Relaxed structures: Ba2TaSnO6

In Ba2TaSnO6, one Sn atom in 4 was replaced by In or Sb. All runs used one cell of 40 atoms, in which the atoms and the lattice relaxed.

Ba2TaSnO6 (P4/mmm), relaxed in PBE (VASP):
{"group": "P4/mmm", "cell": {"a": 4.196, "c": 8.592}, "sites": [["Ba", "2h", 0.5, 0.5, 0.2553], ["O", "2e", 0, 0.5, 0.5], ["O", "2f", 0, 0.5, 0], ["O", "2g", 0, 0, 0.2289], ["Sn", "1b", 0, 0, 0.5], ["Ta", "1a", 0, 0, 0]]}

In substituting for Sn in Ba2TaSnO6 (P4/mmm), 1 in 4, relaxed in PBE (VASP):
{"group": "I4/mmm", "cell": {"a": 8.384, "c": 17.134}, "sites": [["Ba", "16m", 0.2491, 0.2491, 0.1209], ["In", "2a", 0, 0, 0], ["O", "4e", 0, 0, 0.1334], ["O", "4e", 0, 0, 0.361], ["O", "8g", 0, 0.5, 0.1345], ["O", "8i", 0, 0.2532, 0], ["O", "8j", 0, 0.2601, 0.5], ["O", "16n", 0, 0.2508, 0.2485], ["Sn", "2b", 0, 0, 0.5], ["Sn", "4c", 0, 0.5, 0], ["Ta", "4d", 0, 0.5, 0.25], ["Ta", "4e", 0, 0, 0.2482]]}

Sb substituting for Sn in Ba2TaSnO6 (P4/mmm), 1 in 4, relaxed in PBE (VASP):
{"group": "I4/mmm", "cell": {"a": 8.427, "c": 17.227}, "sites": [["Ba", "16m", 0.2486, 0.2486, 0.3781], ["O", "4e", 0, 0, 0.135], ["O", "4e", 0, 0, 0.3607], ["O", "8g", 0, 0.5, 0.1351], ["O", "8i", 0, 0.2568, 0], ["O", "8j", 0, 0.2618, 0.5], ["O", "16n", 0, 0.2507, 0.249], ["Sb", "2a", 0, 0, 0], ["Sn", "2b", 0, 0, 0.5], ["Sn", "4c", 0, 0.5, 0], ["Ta", "4d", 0, 0.5, 0.25], ["Ta", "4e", 0, 0, 0.2488]]}
